Relaxed structures: AlP

One point defect at a time was put into strained AlP: Al vacancy; P vacancy; H interstitial. The perfect cell has 32 atoms. Its lattice was held, and the atoms relaxed.

AlP (I-4m2), under -2% of biaxial strain in the (001) plane, relaxed in PBEsol (GPAW):
{"group": "I-4m2", "cell": {"a": 3.79, "c": 5.595}, "sites": [["Al", "2a", 0, 0, 0], ["P", "2c", 0, 0.5, 0.25]]}

A neutral Al vacancy in AlP (I-4m2), under -2% of biaxial strain in the (001) plane, 32-atom cell, spin-polarized, relaxed in PBEsol (GPAW):
{"group": "I-42m", "cell": {"a": 10.719, "c": 11.19}, "sites": [["Al", "2b", 0, 0, 0.5], ["Al", "4c", 0, 0.5, 0], ["Al", "8i", 0.2337, 0.2337, 0.9998], ["Al", "16j", 0.0004, 0.246, 0.254], ["P", "8i", 0.1029, 0.1029, 0.1267], ["P", "8i", 0.1329, 0.1329, 0.6175], ["P", "16j", 0.1226, 0.3714, 0.8741]]}

A neutral P vacancy in AlP (I-4m2), under -2% of biaxial strain in the (001) plane, 32-atom cell, spin-polarized, relaxed in PBEsol (GPAW):
{"group": "I-42m", "cell": {"a": 10.719, "c": 11.19}, "sites": [["Al", "8i", 0.1013, 0.1013, 0.8709], ["Al", "8i", 0.1323, 0.1323, 0.3805], ["Al", "16j", 0.1232, 0.3705, 0.125], ["P", "2b", 0, 0, 0.5], ["P", "4c", 0, 0.5, 0], ["P", "8i", 0.2336, 0.2336, 0.997], ["P", "16j", 0.0001, 0.2486, 0.2545]]}

A neutral H interstitial in AlP (I-4m2), under -2% of biaxial strain in the (001) plane, 32-atom cell, relaxed in PBEsol (GPAW):
33
Lattice="7.5796 0 5.5952 0 -7.5796 5.5952 7.5796 0 -5.5952" pbc="T T T"
Al 7.59 -0.016 -5.569
P 7.614 -1.895 -4.163
Al 5.705 -1.879 -2.801
Al 9.504 -1.883 -2.771
P 9.451 -3.783 -1.412
P 5.704 -0.002 -1.388
P 9.487 -0.003 -1.366
P 5.671 -3.708 -1.333
P 13.251 -0.081 -1.333
Al 3.774 -0.07 -0.065
Al 3.78 -3.793 0.048
Al 7.59 -3.774 0.026
Al 7.586 -0.024 0.014
P 3.832 -5.685 1.434
P 7.595 -5.685 1.403
P 3.804 -1.887 1.418
P 7.614 -1.894 1.433
P 11.384 -1.903 1.418
Al 1.92 -5.685 2.802
Al 5.729 -5.685 2.825
Al 5.705 -1.911 2.794
Al 9.504 -1.907 2.824
Al 9.435 -5.685 2.864
Al 13.966 -5.685 3.331
P 5.704 -3.788 4.207
P 9.487 -3.787 4.23
P 9.451 -0.007 4.183
Al 3.774 -3.72 5.53
Al 11.359 -7.576 5.643
Al 7.586 -3.766 5.609
P 3.597 -5.685 6.841
P 7.624 -5.685 6.966
H 4.875 -5.684 7.513
